Relaxed structures: MgGaAlO4

In MgGaAlO4, one Ga atom in 6 was replaced by Ge, Cd or Sn. All runs used one cell of 42 atoms, in which the atoms and the lattice relaxed.

MgGaAlO4 (C2/m), relaxed in HSE06:
{"group": "C2/m", "cell": {"a": 9.333, "b": 2.822, "c": 9.491, "beta": 90.62}, "sites": [["Al", "4i", 0.1348, 0, 0.9299], ["Ga", "4i", 0.1343, 0, 0.5776], ["Mg", "4i", 0.1102, 0.5, 0.2455], ["O", "2b", 0, 0.5, 0], ["O", "2d", 0, 0.5, 0.5], ["O", "4i", 0.0448, 0, 0.7575], ["O", "4i", 0.2243, 0, 0.385], ["O", "4i", 0.2324, 0, 0.1079]]}

MgGaAlO4 (C2/m), relaxed in revPBE0:
{"group": "C2/m", "cell": {"a": 9.377, "b": 2.837, "c": 9.534, "beta": 90.64}, "sites": [["Al", "4i", 0.135, 0, 0.9299], ["Ga", "4i", 0.1344, 0, 0.5775], ["Mg", "4i", 0.1097, 0.5, 0.2455], ["O", "2b", 0, 0.5, 0], ["O", "2d", 0, 0.5, 0.5], ["O", "4i", 0.0451, 0, 0.7575], ["O", "4i", 0.2245, 0, 0.3852], ["O", "4i", 0.2325, 0, 0.1077]]}

Ge substituting for Ga in MgGaAlO4 (C2/m), 1 in 6, spin-polarized, relaxed in r2SCAN:
42
Lattice="-4.6831 -4.2532 -0.0203 4.6831 -4.2532 0.0203 0.0411 0 9.5761" pbc="T T T"
O -0.001 -7.087 0.007
O -0.001 -1.419 0.007
Al 1.267 -5.676 0.674
Al -3.411 -4.253 0.667
Al 1.267 -2.83 0.674
O -2.173 -5.666 1.018
O 2.506 -4.253 1.044
O -2.173 -2.84 1.018
O 0.415 -5.65 2.276
O -4.252 -4.253 2.307
O 0.415 -2.856 2.276
Mg -1.004 -7.08 2.371
Mg -1.052 -4.253 2.39
Mg -1.004 -1.426 2.371
O -2.085 -5.671 3.675
O 2.557 -4.253 3.659
O -2.085 -2.835 3.675
Ga 1.274 -5.66 3.986
Ga 1.274 -2.847 3.986
Ga -3.453 -4.253 4.063
O 0.087 -6.976 4.705
O 0.087 -1.53 4.705
O 0.009 -4.253 4.764
Ga -1.205 -5.663 5.489
Ga -1.205 -2.844 5.489
Ge 3.373 -4.253 5.67
O 2.143 -5.655 5.931
O -2.565 -4.253 5.875
O 2.143 -2.852 5.931
Mg 1.084 -7.088 7.238
O -0.4 -5.691 7.241
O -0.4 -2.815 7.241
Mg 1.084 -1.419 7.238
Mg 1 -4.253 7.365
O 4.306 -4.253 7.354
O -2.469 -4.253 8.531
O 2.212 -5.67 8.563
O 2.212 -2.836 8.563
Al -1.226 -5.674 8.897
Al -1.226 -2.833 8.897
Al 3.463 -4.253 8.976
O 0.055 -4.253 9.502

Ge substituting for Ga in MgGaAlO4 (C2/m), 1 in 6, spin-polarized, relaxed in HSE06:
42
Lattice="-4.6784 -4.2493 -0.0242 4.6784 -4.2493 0.0242 0.049 0 9.5705" pbc="T T T"
O -0.003 -7.081 0.008
O -0.003 -1.418 0.008
Al 1.266 -5.671 0.673
Al -3.407 -4.249 0.662
Al 1.266 -2.827 0.673
O -2.172 -5.661 1.013
O 2.503 -4.249 1.043
O -2.172 -2.838 1.013
O 0.416 -5.645 2.273
O -4.245 -4.249 2.302
O 0.416 -2.853 2.273
Mg -0.999 -7.074 2.361
Mg -1.047 -4.249 2.386
Mg -0.999 -1.424 2.361
O -2.081 -5.666 3.672
O 2.555 -4.249 3.66
O -2.081 -2.833 3.672
Ga 1.276 -5.656 3.984
Ga 1.276 -2.843 3.984
Ga -3.445 -4.249 4.059
O 0.093 -6.97 4.706
O 0.093 -1.529 4.706
O 0.013 -4.249 4.76
Ga -1.199 -5.657 5.485
Ga -1.199 -2.841 5.485
Ge 3.375 -4.249 5.668
O 2.151 -5.65 5.93
O -2.554 -4.249 5.868
O 2.151 -2.849 5.93
Mg 1.086 -7.081 7.237
O -0.393 -5.685 7.239
O -0.393 -2.813 7.239
Mg 1.086 -1.418 7.237
Mg 1 -4.249 7.373
O 4.306 -4.249 7.351
O -2.46 -4.249 8.525
O 2.217 -5.665 8.561
O 2.217 -2.834 8.561
Al -1.218 -5.669 8.892
Al -1.218 -2.83 8.892
Al 3.468 -4.249 8.974
O 0.062 -4.249 9.496

Ge substituting for Ga in MgGaAlO4 (C2/m), 1 in 6, spin-polarized, relaxed in revPBE0:
42
Lattice="-4.7009 -4.2713 -0.0253 4.7009 -4.2713 0.0253 0.0513 0 9.6173" pbc="T T T"
O -0.003 -7.118 0.006
O -0.003 -1.424 0.006
Al 1.275 -5.701 0.677
Al -3.422 -4.271 0.665
Al 1.275 -2.841 0.677
O -2.184 -5.69 1.015
O 2.513 -4.271 1.046
O -2.184 -2.853 1.015
O 0.421 -5.674 2.283
O -4.262 -4.271 2.314
O 0.421 -2.868 2.283
Mg -0.997 -7.11 2.375
Mg -1.047 -4.271 2.396
Mg -0.997 -1.432 2.375
O -2.092 -5.696 3.691
O 2.564 -4.271 3.681
O -2.092 -2.847 3.691
Ga 1.284 -5.685 4.002
Ga 1.284 -2.858 4.002
Ga -3.461 -4.271 4.081
O 0.098 -7.001 4.727
O 0.098 -1.542 4.727
O 0.013 -4.271 4.781
Ga -1.203 -5.686 5.509
Ga -1.203 -2.856 5.509
Ge 3.386 -4.271 5.703
O -2.564 -4.271 5.894
O 2.169 -5.677 5.959
O 2.169 -2.866 5.959
Mg 1.088 -7.118 7.271
O -0.397 -5.715 7.273
O -0.397 -2.827 7.273
Mg 1.088 -1.425 7.271
Mg 1 -4.271 7.42
O 4.322 -4.271 7.388
O 2.23 -5.695 8.606
O -2.47 -4.271 8.567
O 2.23 -2.848 8.606
Al -1.225 -5.698 8.935
Al -1.225 -2.844 8.935
Al 3.485 -4.271 9.021
O 0.064 -4.271 9.54

Cd substituting for Ga in MgGaAlO4 (C2/m), 1 in 6, spin-polarized, relaxed in r2SCAN:
42
Lattice="-4.7131 -4.2779 -0.0246 4.7131 -4.2779 0.0246 0.0504 0 9.5589" pbc="T T T"
O 0.033 -7.102 0.017
O 0.033 -1.453 0.017
Al 1.301 -5.707 0.685
Al -3.419 -4.278 0.652
Al 1.301 -2.849 0.685
O -2.171 -5.697 1.019
O -2.171 -2.859 1.019
O 2.535 -4.278 1.067
O 0.448 -5.67 2.296
O -4.274 -4.278 2.268
Mg -1.032 -4.278 2.286
O 0.448 -2.886 2.296
Mg -0.97 -7.105 2.437
Mg -0.97 -1.451 2.437
O -2.1 -5.691 3.644
O 2.542 -4.278 3.648
O -2.1 -2.865 3.644
Ga 1.262 -5.718 4.033
Ga -3.43 -4.278 3.994
Ga 1.262 -2.837 4.033
O 0 -7.054 4.57
O 0 -1.502 4.57
O 0.022 -4.278 4.848
Ga -1.277 -5.694 5.483
Ga -1.277 -2.862 5.483
Cd 3.508 -4.278 5.65
O -2.61 -4.278 5.838
O 2.011 -5.836 5.897
O 2.011 -2.72 5.897
Mg 0.97 -4.278 7.051
O -0.418 -5.736 7.219
O -0.418 -2.82 7.219
Mg 1.13 -7.103 7.318
Mg 1.13 -1.453 7.318
O 4.475 -4.278 7.468
O -2.442 -4.278 8.527
O 2.27 -5.701 8.56
O 2.27 -2.855 8.56
Al -1.191 -5.703 8.896
Al -1.191 -2.852 8.896
Al 3.473 -4.278 8.97
O 0.061 -4.278 9.537

Cd substituting for Ga in MgGaAlO4 (C2/m), 1 in 6, spin-polarized, relaxed in PBEsol:
42
Lattice="-4.7244 -4.2887 -0.0213 4.7244 -4.2887 0.0213 0.0439 0 9.5641" pbc="T T T"
O 0.032 -7.122 0.017
O 0.032 -1.455 0.017
Al 1.304 -5.721 0.683
Al -3.429 -4.289 0.653
Al 1.304 -2.857 0.683
O -2.173 -5.712 1.024
O -2.173 -2.866 1.024
O 2.545 -4.289 1.069
O 0.446 -5.685 2.296
O -4.286 -4.289 2.272
Mg -1.035 -4.289 2.296
O 0.446 -2.893 2.296
Mg -0.975 -7.126 2.44
Mg -0.975 -1.452 2.44
O -2.102 -5.704 3.647
O 2.552 -4.289 3.648
O -2.102 -2.873 3.647
Ga 1.267 -5.73 4.034
Ga -3.441 -4.289 4.001
Ga 1.267 -2.847 4.034
O -0.006 -7.072 4.57
O -0.006 -1.505 4.57
O 0.021 -4.289 4.855
Ga -1.283 -5.709 5.489
Ga -1.283 -2.868 5.489
Cd 3.509 -4.289 5.649
O -2.625 -4.289 5.848
O 2.009 -5.85 5.901
O 2.009 -2.728 5.901
Mg 0.972 -4.289 7.059
O -0.422 -5.751 7.225
O -0.422 -2.827 7.225
Mg 1.122 -7.124 7.316
Mg 1.122 -1.454 7.316
O 4.478 -4.289 7.463
O -2.458 -4.289 8.53
O 2.264 -5.715 8.559
O 2.264 -2.863 8.559
Al -1.201 -5.718 8.903
Al -1.201 -2.859 8.903
Al 3.477 -4.289 8.97
O 0.056 -4.289 9.542

Cd substituting for Ga in MgGaAlO4 (C2/m), 1 in 6, spin-polarized, relaxed in HSE06:
42
Lattice="-4.7095 -4.2781 -0.0266 4.7095 -4.2781 0.0266 0.0546 0 9.5397" pbc="T T T"
O 0.036 -7.098 0.022
O 0.036 -1.458 0.022
Al -3.411 -4.278 0.647
Al 1.303 -5.708 0.683
Al 1.303 -2.849 0.683
O -2.164 -5.697 1.017
O -2.164 -2.859 1.017
O 2.539 -4.278 1.073
O 0.457 -5.666 2.295
O -4.267 -4.278 2.26
Mg -1.023 -4.278 2.282
O 0.457 -2.89 2.295
Mg -0.956 -7.097 2.408
Mg -0.956 -1.459 2.408
O -2.101 -5.694 3.637
O 2.541 -4.278 3.641
O -2.101 -2.862 3.637
Ga 1.252 -5.731 4.035
Ga -3.427 -4.278 3.983
Ga 1.252 -2.825 4.035
O -0.009 -7.062 4.561
O -0.009 -1.495 4.561
O 0.024 -4.278 4.827
Ga -1.277 -5.693 5.471
Ga -1.277 -2.863 5.471
Cd 3.499 -4.278 5.638
O -2.603 -4.278 5.821
O 2.012 -5.833 5.882
O 2.012 -2.723 5.882
Mg 0.969 -4.278 7.061
O -0.416 -5.735 7.203
O -0.416 -2.821 7.203
Mg 1.122 -7.106 7.311
Mg 1.122 -1.451 7.311
O 4.468 -4.278 7.447
O 2.274 -5.701 8.548
O -2.434 -4.278 8.511
O 2.274 -2.856 8.548
Al -1.186 -5.704 8.88
Al -1.186 -2.853 8.88
Al 3.481 -4.278 8.953
O 0.07 -4.278 9.515

Cd substituting for Ga in MgGaAlO4 (C2/m), 1 in 6, spin-polarized, relaxed in revPBE0:
42
Lattice="-4.7406 -4.3059 -0.043 4.7406 -4.3059 0.043 0.0876 0 9.6093" pbc="T T T"
O 0.053 -7.111 0.059
O 0.053 -1.5 0.059
Al -3.411 -4.306 0.647
Al 1.316 -5.749 0.694
Al 1.316 -2.862 0.694
O -2.166 -5.734 1.031
O -2.166 -2.877 1.031
O 2.559 -4.306 1.099
O 0.479 -5.69 2.325
O -4.281 -4.306 2.256
Mg -1.019 -4.306 2.283
O 0.479 -2.922 2.325
Mg -0.928 -7.126 2.381
Mg -0.928 -1.486 2.381
O 2.552 -4.306 3.553
O -2.119 -5.726 3.661
O -2.119 -2.886 3.661
Ga -3.456 -4.306 3.998
Ga 1.25 -5.798 4.071
Ga 1.25 -2.814 4.071
O -0.033 -7.121 4.568
O -0.033 -1.49 4.568
O 0.042 -4.306 4.872
Ga -1.298 -5.742 5.497
Ga -1.298 -2.87 5.497
Cd 3.583 -4.306 5.797
O 2.029 -5.851 5.899
O -2.604 -4.306 5.853
O 2.029 -2.761 5.899
Mg 0.927 -4.306 6.948
O -0.408 -5.78 7.243
O -0.408 -2.831 7.243
Mg 1.161 -7.144 7.416
Mg 1.161 -1.468 7.416
O 4.582 -4.306 7.598
O 2.346 -5.748 8.637
O -2.393 -4.306 8.59
O 2.346 -2.863 8.637
Al -1.146 -5.735 8.952
Al 3.529 -4.306 9.024
Al -1.146 -2.876 8.952
O 0.108 -4.306 9.602

Sn substituting for Ga in MgGaAlO4 (C2/m), 1 in 6, spin-polarized, relaxed in r2SCAN:
42
Lattice="-4.7118 -4.2822 -0.0381 4.7118 -4.2822 0.0381 0.0769 0 9.6259" pbc="T T T"
O 0.024 -7.106 0.025
O 0.024 -1.458 0.025
Al -3.406 -4.282 0.65
Al 1.297 -5.717 0.693
Al 1.297 -2.848 0.693
O -2.171 -5.705 1.011
O -2.171 -2.859 1.011
O 2.535 -4.282 1.062
O 0.436 -5.684 2.294
O -4.267 -4.282 2.269
O 0.436 -2.881 2.294
Mg -0.984 -7.122 2.399
Mg -1.021 -4.282 2.36
Mg -0.984 -1.442 2.399
O -2.097 -5.702 3.66
O 2.55 -4.282 3.69
O -2.097 -2.863 3.66
Ga 1.271 -5.714 4.027
Ga -3.407 -4.282 3.991
Ga 1.271 -2.851 4.027
O 0.01 -7.071 4.625
O 0.01 -1.493 4.625
O 0.002 -4.282 4.797
Ga -1.24 -5.671 5.52
Ga -1.24 -2.894 5.52
Sn 3.493 -4.282 5.694
O 2.058 -5.82 5.938
O -2.586 -4.282 5.871
O 2.058 -2.744 5.938
O -0.39 -5.739 7.273
O -0.39 -2.825 7.273
Mg 1.155 -7.118 7.368
Mg 0.999 -4.282 7.402
Mg 1.155 -1.447 7.368
O 4.494 -4.282 7.534
O 2.285 -5.703 8.622
O -2.411 -4.282 8.584
O 2.285 -2.862 8.622
Al -1.175 -5.716 8.954
Al -1.175 -2.848 8.954
Al 3.534 -4.282 9.062
O 0.11 -4.282 9.549

Sn substituting for Ga in MgGaAlO4 (C2/m), 1 in 6, spin-polarized, relaxed in PBEsol:
42
Lattice="-4.7274 -4.2961 -0.0347 4.7274 -4.2961 0.0347 0.0704 0 9.6246" pbc="T T T"
O 0.022 -7.134 0.02
O 0.022 -1.458 0.02
Al 1.299 -5.734 0.69
Al -3.421 -4.296 0.651
Al 1.299 -2.859 0.69
O -2.177 -5.725 1.016
O -2.177 -2.868 1.016
O 2.546 -4.296 1.064
O 0.434 -5.706 2.295
O -4.284 -4.296 2.274
O 0.434 -2.886 2.295
Mg -0.99 -7.147 2.39
Mg -1.02 -4.296 2.357
Mg -0.99 -1.446 2.39
O -2.095 -5.722 3.665
O 2.564 -4.296 3.684
O -2.095 -2.87 3.665
Ga 1.274 -5.733 4.029
Ga -3.411 -4.296 3.993
Ga 1.274 -2.859 4.029
O 0.01 -7.103 4.644
O 0.01 -1.489 4.644
O 0.005 -4.296 4.809
Ga -1.249 -5.688 5.526
Ga -1.249 -2.904 5.526
Sn 3.505 -4.296 5.672
O 2.063 -5.824 5.941
O -2.605 -4.296 5.878
O 2.063 -2.768 5.941
O -0.395 -5.757 7.277
O -0.395 -2.835 7.277
Mg 1.147 -7.14 7.361
Mg 0.997 -4.296 7.375
Mg 1.147 -1.452 7.361
O 4.488 -4.296 7.507
O 2.281 -5.721 8.616
O -2.433 -4.296 8.582
O 2.281 -2.871 8.616
Al -1.188 -5.734 8.955
Al -1.188 -2.859 8.955
Al 3.533 -4.296 9.052
O 0.1 -4.296 9.556

Sn substituting for Ga in MgGaAlO4 (C2/m), 1 in 6, spin-polarized, relaxed in HSE06 (doubtful: the k-mesh, or the interpolation on it, may be too coarse):
42
Lattice="-4.7031 -4.2768 -0.0391 4.7031 -4.2768 0.0391 0.079 0 9.6234" pbc="T T T"
O 0.026 -7.09 0.033
O 0.026 -1.464 0.033
Al -3.397 -4.277 0.645
Al 1.299 -5.712 0.695
Al 1.299 -2.842 0.695
O -2.165 -5.696 1.007
O -2.165 -2.858 1.007
O 2.531 -4.277 1.064
O 0.44 -5.669 2.291
O -4.255 -4.277 2.264
O 0.44 -2.885 2.291
Mg -0.967 -7.111 2.415
Mg -1.023 -4.277 2.352
Mg -0.967 -1.443 2.415
O -2.099 -5.691 3.654
O 2.54 -4.277 3.699
O -2.099 -2.862 3.654
Ga 1.272 -5.706 4.022
Ga -3.41 -4.277 3.992
Ga 1.272 -2.847 4.022
O 0.006 -7.047 4.584
O 0.006 -1.507 4.584
O 0 -4.277 4.795
Ga -1.239 -5.665 5.507
Ga -1.239 -2.888 5.507
Sn 3.474 -4.277 5.721
O 2.048 -5.832 5.934
O -2.581 -4.277 5.858
O 2.048 -2.722 5.934
O -0.392 -5.735 7.265
O -0.392 -2.818 7.265
Mg 1.157 -7.108 7.365
Mg 0.981 -4.277 7.434
Mg 1.157 -1.446 7.365
O 4.507 -4.277 7.57
O 2.284 -5.694 8.623
O -2.398 -4.277 8.582
O 2.284 -2.86 8.623
Al -1.17 -5.711 8.952
Al -1.17 -2.842 8.952
Al 3.534 -4.277 9.073
O 0.115 -4.277 9.535

Sn substituting for Ga in MgGaAlO4 (C2/m), 1 in 6, spin-polarized, relaxed in revPBE0:
42
Lattice="-4.7273 -4.3002 -0.041 4.7273 -4.3002 0.041 0.0827 0 9.6676" pbc="T T T"
O 0.023 -7.131 0.031
O 0.023 -1.47 0.031
Al -3.414 -4.3 0.648
Al 1.305 -5.743 0.697
Al 1.305 -2.857 0.697
O -2.179 -5.727 1.008
O -2.179 -2.874 1.008
O 2.541 -4.3 1.065
O 0.446 -5.703 2.302
O -4.274 -4.3 2.275
O 0.446 -2.898 2.302
Mg -0.969 -7.15 2.415
Mg -1.019 -4.3 2.366
Mg -0.969 -1.451 2.415
O -2.107 -5.724 3.672
O 2.553 -4.3 3.717
O -2.107 -2.876 3.672
Ga 1.281 -5.739 4.043
Ga -3.418 -4.3 4.008
Ga 1.281 -2.861 4.043
O 0.014 -7.088 4.623
O 0.014 -1.513 4.623
O 0.001 -4.3 4.817
Ga -1.242 -5.694 5.535
Ga -1.242 -2.906 5.535
Sn 3.497 -4.3 5.733
O -2.587 -4.3 5.883
O 2.074 -5.855 5.962
O 2.074 -2.745 5.962
O -0.393 -5.765 7.302
O -0.393 -2.836 7.302
Mg 1.157 -7.147 7.399
Mg 1.157 -1.454 7.399
Mg 0.986 -4.3 7.471
O 4.517 -4.3 7.59
O -2.412 -4.3 8.622
O 2.297 -5.726 8.665
O 2.297 -2.874 8.665
Al -1.177 -5.742 8.992
Al -1.177 -2.859 8.992
Al 3.551 -4.3 9.111
O 0.114 -4.3 9.582
